Computed properties of ZrSnSi4CGe5 (R3)

This crystal was modelled from Sn2Si4CGe5 (R3; itself made from SiGe by substitution) by replacing 50% of the Sn by Pb in an ordered pattern, then replacing Pb by Zr.

Method
Structure relaxed by PBEsol in the program GPAW. Relaxed separately: the machine-learned potential MACE-MPA-0.

Computing times, on virtual CPUs of a shared Intel Xeon server
Method | k-points | One run
PBEsol (GPAW) | 6×6×6 | 2.7 min on 6 CPUs
mTASK (VASP) | 6×6×6 | not given
r2SCAN (GPAW) | 6×6×6 | 7 min on 8 CPUs
MACE-MPA-0 | n/a | under 1 s on 1 CPU
One run is the wall time to compute the 12-atom cell from scratch, at fixed geometry with those k-points, plus any analysis of its bands, orbitals and charges, which differs between methods.

The cell's proportions changed by 33% as it relaxed. A machine-learned potential finds that this structure, once disturbed, distorts and gains at least 88 meV per atom. The formation energy's elemental references include diamond-cubic C. Optical values are for the mean permittivity over polarisations, from direct transitions, broadened by 0.1 eV or more, and lack excitons, local fields and phonons. They have a k-mesh of their own (8×8×8), which can leave them a few per cent off. Free electrons have Gaussian fillings of 0.2 eV here, and an assumed damping of 0.1 eV. In tests on known metals, the reflectance of orange or red light was typically 5 points off, but up to 30 in coloured ones such as copper and gold. In tests on known crystals, the index and extinction at 193 nm were typically 0.1 off, and at times 0.6.

Structure
{"space_group": "R3 (No. 146, hexagonal axes)", "abc_angstrom": [5.936, 5.936, 23.022], "angles": [90, 90, 120], "sites": [["C", "3a", 0, 0, 0.8075], ["Si", "9b", 0.3481, 0.0454, 0.1263], ["Si", "3a", 0, 0, 0.3001], ["Ge", "3a", 0, 0, 0.4934], ["Ge", "9b", 0.2887, 0.0578, 0.0212], ["Ge", "3a", 0, 0, 0.1891], ["Zr", "3a", 0, 0, 0.6107], ["Sn", "3a", 0, 0, 0.9068]]}

Properties
Property | PBEsol | MACE-MPA-0
Formation energy (eV/atom) | 0.263 | 0.237
Volume per atom (Å³) | 19.51 | 19.39
Reflectance at 589 nm (%) | 56.9 | n/a
Refractive index at 589 nm | 3.69 | n/a
Extinction coefficient at 193 nm | 2.45 | n/a

It has no band gap in PBEsol.

Stability
At 0 K, MACE-MPA-0 finds it unstable against strain. In PBEsol it is unstable against its elements.